Crystal record: Ni3AgCuGa3 (Pmm2)

Ni3AgCuGa3 was built from Ni3AgCuAl3 (Pmm2; itself made from CuAl3 by substitution) by replacing Al by Ga.

How was it computed?
Structure relaxed by r2SCAN in the program VASP. Relaxed separately: PBEsol (VASP) and the machine-learned potential SevenNet-0.

Computing times, on virtual CPUs of a shared Intel Xeon server
Method | k-points | One run
r2SCAN (VASP) | 15×6×8 | 3.6 min on 12 CPUs
PBEsol (VASP) | 15×6×8 | 1.7 min on 4 CPUs
TM (VASP) | 15×6×8 | 2.5 min on 16 CPUs
SevenNet-0 | n/a | under 1 s on 1 CPU
One run is the wall time to compute the 8-atom cell from scratch, at fixed geometry with those k-points, plus any analysis of its bands, orbitals and charges, which differs between methods.

The properties listed below are for a state with no moment on Ni. The density of states is a broadened average over interpolated bands, and can be 20% or more from the value at the Fermi level itself.

Where are the atoms?
data_Ni3AgCuGa3
_symmetry_space_group_name_H-M 'Pmm2'
_symmetry_Int_Tables_number 25
_cell_length_a 2.735
_cell_length_b 7.365
_cell_length_c 5.163
_cell_angle_alpha 90
_cell_angle_beta 90
_cell_angle_gamma 90
loop_
_atom_site_label
_atom_site_fract_x
_atom_site_fract_y
_atom_site_fract_z
Ga1 0 0.5 0.4421
Ga2 0.5 0.2599 0.7797
Ni1 0 0.5 0.9675
Ni2 0.5 0.2615 0.2525
Cu1 0 0 0.0188
Ag1 0 0 0.5072

What is known of its stability?
At 0 K, SevenNet-0 finds no imaginary vibration in a supercell of 64 atoms.

What does the calculation predict?
Property | Method and value
Formation energy (eV/atom) | r2SCAN gives −0.088, PBEsol gives −0.144, SevenNet-0 gives −0.153
Volume per atom (Å³) | r2SCAN gives 13.00, PBEsol gives 12.84, SevenNet-0 gives 13.34
Bulk modulus (GPa) | SevenNet-0 gives 122
Density of states at E_F (states/eV per atom) | r2SCAN gives 0.46, PBEsol gives 0.48

It has no band gap in r2SCAN, and the states at the Fermi level are mainly Ni d.